Relaxed structures: CoAl

Shear strain was applied to CoAl between [110] and [001]. The strain is the decrease of the right angle between them, in hundredths of a radian. Only the atoms relaxed in the strained cells.

CoAl (P213), +1.2% shear strain between [110] and [001], relaxed in PBEsol (VASP):
8
Lattice="3.2135 0.0193 3.2135 3.2135 0.0193 -3.2135 0.0273 4.5445 0" pbc="T T T"
Co 3.913 2.949 -1.601
Al 3.216 0.731 -1.002
Al 1.623 2.989 -0.602
Co 0.927 0.659 0.006
Al 5.45 3.871 -0.001
Co 4.83 1.656 0.677
Co 3.236 3.902 0.918
Al 2.623 1.575 1.605

CoAl (P213), +2.4% shear strain between [110] and [001], relaxed in PBEsol (VASP):
8
Lattice="3.2135 0.0386 3.2135 3.2135 0.0386 -3.2135 0.0545 4.5445 0" pbc="T T T"
Co 3.929 2.973 -1.595
Al 3.219 0.752 -1
Al 1.639 2.997 -0.601
Co 0.93 0.664 0.012
Al 5.476 3.907 -0.002
Co 4.839 1.693 0.671
Co 3.258 3.913 0.912
Al 2.636 1.587 1.604

CoAl (P213), +3.6% shear strain between [110] and [001], relaxed in PBEsol (VASP):
8
Lattice="3.2135 0.0578 3.2135 3.2135 0.0578 -3.2135 0.0818 4.5445 0" pbc="T T T"
Co 3.945 2.997 -1.589
Al 3.223 0.773 -0.999
Al 1.654 3.004 -0.6
Co 0.934 0.669 0.018
Al 5.502 3.943 -0.003
Co 4.85 1.73 0.665
Co 3.279 3.924 0.907
Al 2.649 1.6 1.602
